Relaxed structures: VNiSi

Films of VNiSi with (100) faces were cut to different thicknesses. Each has the bulk's composition, and bare surfaces. The in-plane lattice was held at the bulk's, and all atoms relaxed.

VNiSi (Pnma), relaxed in PBEsol:
{"group": "Pnma", "cell": {"a": 5.922, "b": 3.503, "c": 6.859}, "sites": [["Ni", "4c", 0.1466, 0.25, 0.4398], ["Si", "4c", 0.2299, 0.75, 0.6301], ["V", "4c", 0.0266, 0.25, 0.8339]]}

The (100) surface of VNiSi (Pnma), 5.9 Å film, relaxed in PBEsol:
12
Lattice="3.5034 0 0 0 6.859 0 0 0 18.6834" pbc="T T F"
Si 0.876 1.748 6.56
Ni 2.628 3.155 6.743
V 0.876 6.413 8.094
V 2.628 1.36 8.254
Ni 0.876 3.21 8.509
Si 2.628 4.691 8.601
Si 0.876 1.261 10.083
Ni 2.628 6.64 10.174
V 0.876 4.79 10.43
V 2.628 2.983 10.59
Ni 0.876 6.584 11.94
Si 2.628 5.178 12.123

The (100) surface of VNiSi (Pnma), 8.9 Å film, spin-polarized, relaxed in PBEsol:
18
Lattice="3.5034 0 0 0 6.859 0 0 0 21.6441" pbc="T T F"
Si 0.876 2.432 6.529
Ni 2.628 3.699 7.015
V 2.628 1.113 7.751
V 0.876 5.76 8.01
Ni 0.876 3.003 8.755
Si 2.628 4.342 9.171
Si 0.876 0.896 9.482
Ni 2.628 6.433 9.952
V 2.628 2.315 10.68
V 0.876 4.544 10.964
Ni 0.876 0.426 11.692
Si 2.628 5.963 12.162
Si 0.876 2.517 12.473
Ni 2.628 3.856 12.89
V 2.628 1.099 13.634
V 0.876 5.746 13.893
Ni 0.876 3.16 14.629
Si 2.628 4.427 15.115

The (100) surface of VNiSi (Pnma), 11.8 Å film, relaxed in PBEsol:
24
Lattice="3.5034 0 0 0 6.859 0 0 0 24.6048" pbc="T T F"
Si 0.876 2.428 6.529
Ni 2.628 3.694 6.997
V 2.628 1.077 7.743
V 0.876 5.795 8.037
Ni 0.876 3.023 8.747
Si 2.628 4.385 9.145
Si 0.876 0.916 9.487
Ni 2.628 6.47 9.983
V 2.628 2.346 10.647
V 0.876 4.587 10.946
Ni 0.876 0.442 11.705
Si 2.628 5.991 12.196
Si 0.876 2.561 12.408
Ni 2.628 3.871 12.9
V 2.628 1.157 13.659
V 0.876 5.775 13.958
Ni 0.876 3.041 14.622
Si 2.628 4.346 15.118
Si 0.876 0.956 15.46
Ni 2.628 6.452 15.858
V 2.628 2.366 16.568
V 0.876 4.507 16.861
Ni 0.876 0.265 17.608
Si 2.628 5.858 18.076

The (100) surface of VNiSi (Pnma), 14.8 Å film, relaxed in PBEsol:
30
Lattice="3.5034 0 0 0 6.859 0 0 0 27.5655" pbc="T T F"
Si 0.876 2.409 6.531
Ni 2.628 3.675 6.998
V 2.628 1.055 7.742
V 0.876 5.763 8.038
Ni 0.876 2.995 8.75
Si 2.628 4.354 9.148
Si 0.876 0.888 9.484
Ni 2.628 6.44 9.98
V 2.628 2.317 10.653
V 0.876 4.556 10.948
Ni 0.876 0.412 11.703
Si 2.628 5.954 12.19
Si 0.876 2.542 12.414
Ni 2.628 3.84 12.918
V 2.628 1.141 13.619
V 0.876 5.718 13.946
Ni 0.876 3.019 14.647
Si 2.628 4.317 15.152
Si 0.876 0.905 15.375
Ni 2.628 6.446 15.863
V 2.628 2.303 16.618
V 0.876 4.542 16.912
Ni 0.876 0.419 17.585
Si 2.628 5.971 18.082
Si 0.876 2.505 18.418
Ni 2.628 3.864 18.816
V 2.628 1.096 19.527
V 0.876 5.804 19.823
Ni 0.876 3.184 20.568
Si 2.628 4.45 21.035
